Relaxed structures: Sc5SiS4

Films of Sc5SiS4 with (110) faces were cut to different thicknesses. Each has the bulk's composition, and bare surfaces. Indices refer to the conventional cell of the ordered crystal (I4/m). On the cubic axes of the simpler crystal in which Si and S aren't told apart, (110) is of the type {210}. The in-plane lattice was held at the bulk's, and all atoms relaxed.

The (110) surface of Sc5SiS4 (I4/m), 5.8 Å film, relaxed in r2SCAN:
10
Lattice="6.4553 -0.0014 0 -2.1461 4.8078 0 0 0 17.6666" pbc="T T F"
S 4.194 1.872 6.393
Sc 3.098 4.266 6.686
S 1.006 3.332 7.552
Sc 2.231 0.996 7.818
Si 0 0 8.833
Sc -1.073 2.404 8.833
Sc 2.078 3.811 9.848
S 3.303 1.475 10.115
Sc 1.211 0.541 10.981
S 0.115 2.934 11.274

The (110) surface of Sc5SiS4 (I4/m), 5.8 Å film, relaxed in PBEsol:
10
Lattice="6.3726 -0.0035 0 -2.1201 4.7497 0 0 0 17.6666" pbc="T T F"
S 4.164 1.858 6.417
Sc 3.049 4.209 6.694
S 0.978 3.285 7.549
Sc 2.221 0.991 7.83
Si 0 0 8.833
Sc -1.06 2.375 8.833
Sc 2.031 3.755 9.837
S 3.274 1.462 10.118
Sc 1.204 0.537 10.973
S 0.089 2.888 11.25

The (110) surface of Sc5SiS4 (I4/m), 11.6 Å film, relaxed in r2SCAN:
20
Lattice="6.4553 -0.0014 0 -2.1461 4.8078 0 0 0 23.4871" pbc="T T F"
S 4.155 1.855 6.326
Sc 3.049 4.244 6.637
S 1.022 3.339 7.61
Sc 2.223 0.992 7.793
Si 0.001 0.001 8.741
Sc 5.359 2.392 8.732
Sc 2.188 3.86 9.977
S 3.242 1.447 10.053
Sc 1.039 0.464 11.099
S 0.007 2.886 11.131
Sc 4.343 1.939 12.388
S 3.23 4.324 12.356
S 2.14 0.955 13.434
Sc 1.048 3.351 13.51
Si 5.381 2.402 14.746
Sc 0.023 0.01 14.755
Sc 3.16 1.41 15.695
S 2.214 3.871 15.877
Sc 0.187 2.966 16.85
S 1.227 0.548 17.161

The (110) surface of Sc5SiS4 (I4/m), 11.6 Å film, relaxed in PBEsol:
20
Lattice="6.3726 -0.0035 0 -2.1201 4.7497 0 0 0 23.4871" pbc="T T F"
S 4.125 1.841 6.395
Sc 3 4.187 6.693
S 0.992 3.291 7.659
Sc 2.205 0.984 7.838
Sc 5.283 2.358 8.799
Si 4.25 4.745 8.79
Sc 2.132 3.8 10.02
S 3.192 1.425 10.068
Sc 1.041 0.465 11.148
S 0.001 2.848 11.14
Sc 4.272 1.907 12.339
S 3.192 4.273 12.347
S 2.12 0.947 13.419
Sc 1.06 3.321 13.467
Sc 0.03 0.013 14.688
Si -1.058 2.376 14.697
Sc 3.107 1.387 15.649
S 2.2 3.83 15.828
Sc 0.193 2.934 16.794
S 1.188 0.53 17.092

The (110) surface of Sc5SiS4 (I4/m), 17.5 Å film, relaxed in r2SCAN:
30
Lattice="6.4553 -0.0014 0 -2.1461 4.8078 0 0 0 29.3075" pbc="T T F"
S 4.159 1.856 6.299
Sc 3.056 4.247 6.612
S 1.02 3.338 7.569
Sc 2.216 0.989 7.757
Si 0.002 0.001 8.717
Sc 5.368 2.396 8.704
Sc 2.189 3.86 9.935
S 3.227 1.441 10.006
Sc 1.036 0.462 11.073
S 0.002 2.884 11.104
Sc 4.306 1.922 12.324
S 3.22 4.32 12.303
Sc 1.045 3.349 13.449
S 2.158 0.963 13.46
Sc 0 0 14.654
Si -1.073 2.404 14.654
S 2.151 3.843 15.847
Sc 3.264 1.457 15.858
S 1.089 0.486 17.004
Sc 0.003 2.884 16.984
S 4.307 1.923 18.204
Sc 3.274 4.344 18.234
S 1.082 3.366 19.301
Sc 2.12 0.947 19.372
Sc -1.059 2.41 20.604
Si 4.307 4.805 20.59
Sc 2.093 3.817 21.551
S 3.289 1.468 21.739
Sc 1.253 0.559 22.695
S 0.15 2.95 23.009

The (110) surface of Sc5SiS4 (I4/m), 17.5 Å film, relaxed in PBEsol:
30
Lattice="6.3726 -0.0035 0 -2.1201 4.7497 0 0 0 29.3075" pbc="T T F"
S 4.13 1.844 6.402
Sc 3.011 4.192 6.702
S 0.993 3.291 7.647
Sc 2.202 0.983 7.834
Si 0.002 0.001 8.804
Sc 5.296 2.364 8.801
Sc 2.131 3.799 10.007
S 3.184 1.421 10.061
S -0.008 2.845 11.149
Sc 1.04 0.464 11.154
Sc 4.242 1.894 12.333
S 3.185 4.27 12.332
S 2.132 0.952 13.488
Sc 1.049 3.316 13.452
Sc 0 0 14.654
Si -1.06 2.375 14.654
S 2.12 3.795 15.82
Sc 3.203 1.43 15.856
S 1.068 0.477 16.975
Sc 0.01 2.853 16.975
S 4.26 1.902 18.158
Sc 3.213 4.282 18.153
S 1.069 3.325 19.246
Sc 2.122 0.947 19.3
Sc -1.044 2.382 20.506
Si 4.251 4.746 20.503
Sc 2.051 3.763 21.473
S 3.259 1.455 21.66
Sc 1.242 0.554 22.606
S 0.122 2.903 22.905
